Relaxed structures: BaCaTi2O6

In BaCaTi2O6, every Ba atom was replaced by Sr or Pb. Each began in the structure of BaCaTi2O6, and the atoms and the lattice relaxed within its symmetry.

SrCaTi2O6 (P4/mmm), held on the lattice of BaCaTi2O6, relaxed in r2SCAN (VASP):
{"group": "P4/mmm", "cell": {"a": 3.931, "c": 7.848}, "sites": [["Ca", "1d", 0.5, 0.5, 0.5], ["O", "1a", 0, 0, 0], ["O", "1b", 0, 0, 0.5], ["O", "4i", 0, 0.5, 0.2555], ["Sr", "1c", 0.5, 0.5, 0], ["Ti", "2g", 0, 0, 0.2533]]}

SrCaTi2O6 (P4/mmm), held on the lattice of BaCaTi2O6, relaxed in PBE (Quantum ESPRESSO):
{"group": "P4/mmm", "cell": {"a": 3.958, "c": 7.902}, "sites": [["Ca", "1d", 0.5, 0.5, 0.5], ["O", "1a", 0, 0, 0], ["O", "1b", 0, 0, 0.5], ["O", "4i", 0, 0.5, 0.2556], ["Sr", "1c", 0.5, 0.5, 0], ["Ti", "2g", 0, 0, 0.2535]]}
